Relaxed structures: Sr2MnGe2OS6

In Sr2MnGe2OS6, the spins of the Mn atoms were started parallel, alternating in sign from one plane of Mn to the next, or absent. The atoms, the lattice and the sizes of the moments relaxed in each state.

Sr2MnGe2OS6 (P-421m), spins ferromagnetic, relaxed in r2SCAN:
{"group": "P-42_1m", "cell": {"a": 9.541, "c": 6.219}, "sites": [["Ge", "4e", 0.1252, 0.3748, 0.0845], ["Mn", "2a", 0, 0, 0], ["O", "2c", 0, 0.5, 0.2024], ["S", "4e", 0.1338, 0.3662, 0.7387], ["S", "8f", 0.0621, 0.1796, 0.2511], ["Sr", "4e", 0.1577, 0.6577, 0.5046]]}

Sr2MnGe2OS6 (P-421m), spins ferromagnetic, relaxed in PBEsol:
{"group": "P-42_1m", "cell": {"a": 9.451, "c": 6.117}, "sites": [["Ge", "4e", 0.1268, 0.3732, 0.0825], ["Mn", "2a", 0, 0, 0], ["O", "2c", 0, 0.5, 0.2062], ["S", "4e", 0.1343, 0.3657, 0.7298], ["S", "8f", 0.063, 0.1757, 0.2529], ["Sr", "4e", 0.1567, 0.6567, 0.502]]}

Sr2MnGe2OS6 (P-421m), spins ferromagnetic, relaxed in r2SCAN+rVV10:
{"group": "P-42_1m", "cell": {"a": 9.495, "c": 6.176}, "sites": [["Ge", "4e", 0.1258, 0.3743, 0.0867], ["Mn", "2a", 0, 0, 0], ["O", "2c", 0, 0.5, 0.206], ["S", "4e", 0.1344, 0.3656, 0.7389], ["S", "8f", 0.0623, 0.1783, 0.2543], ["Sr", "4e", 0.1569, 0.6569, 0.505]]}

Sr2MnGe2OS6 (P-421m), spins alternating (100) planes, relaxed in r2SCAN:
{"group": "P-42_1m", "cell": {"a": 9.543, "c": 6.215}, "sites": [["Ge", "4e", 0.1252, 0.3748, 0.0844], ["Mn", "2a", 0, 0, 0], ["O", "2c", 0, 0.5, 0.2024], ["S", "4e", 0.1337, 0.3663, 0.7384], ["S", "8f", 0.0622, 0.1795, 0.251], ["Sr", "4e", 0.1577, 0.6577, 0.5044]]}

Sr2MnGe2OS6 (P-421m), spins alternating (100) planes, relaxed in PBEsol:
{"group": "P-42_1m", "cell": {"a": 9.444, "c": 6.115}, "sites": [["Ge", "4e", 0.1269, 0.3731, 0.0819], ["Mn", "2a", 0, 0, 0], ["O", "2c", 0, 0.5, 0.2056], ["S", "4e", 0.1345, 0.3655, 0.729], ["S", "8f", 0.0634, 0.1751, 0.2522], ["Sr", "4e", 0.1566, 0.6566, 0.5013]]}

Sr2MnGe2OS6 (P-421m), spins alternating (100) planes, relaxed in r2SCAN+rVV10:
{"group": "P-42_1m", "cell": {"a": 9.489, "c": 6.177}, "sites": [["Ge", "4e", 0.1258, 0.3742, 0.0864], ["Mn", "2a", 0, 0, 0], ["O", "2c", 0, 0.5, 0.2056], ["S", "4e", 0.1344, 0.3656, 0.7387], ["S", "8f", 0.0624, 0.1781, 0.254], ["Sr", "4e", 0.1569, 0.6569, 0.5047]]}

Sr2MnGe2OS6 (P-421m), no spin, relaxed in r2SCAN:
{"group": "P-42_1m", "cell": {"a": 9.391, "c": 6.144}, "sites": [["Ge", "4e", 0.128, 0.372, 0.0663], ["Mn", "2a", 0, 0, 0], ["O", "2c", 0, 0.5, 0.1877], ["S", "4e", 0.1343, 0.3657, 0.7138], ["S", "8f", 0.064, 0.1669, 0.2291], ["Sr", "4e", 0.1577, 0.6577, 0.4924]]}

Sr2MnGe2OS6 (P-421m), no spin, relaxed in PBEsol:
{"group": "P-42_1m", "cell": {"a": 9.337, "c": 6.037}, "sites": [["Ge", "4e", 0.1298, 0.3702, 0.0641], ["Mn", "2a", 0, 0, 0], ["O", "2c", 0, 0.5, 0.1916], ["S", "4e", 0.1349, 0.3651, 0.7026], ["S", "8f", 0.0672, 0.1612, 0.2309], ["Sr", "4e", 0.1556, 0.6556, 0.4867]]}

Sr2MnGe2OS6 (P-421m), no spin, relaxed in r2SCAN+rVV10:
{"group": "P-42_1m", "cell": {"a": 9.35, "c": 6.099}, "sites": [["Ge", "4e", 0.1285, 0.3715, 0.0686], ["Mn", "2a", 0, 0, 0], ["O", "2c", 0, 0.5, 0.1912], ["S", "4e", 0.1347, 0.3653, 0.714], ["S", "8f", 0.0644, 0.1657, 0.2323], ["Sr", "4e", 0.1572, 0.6572, 0.4921]]}
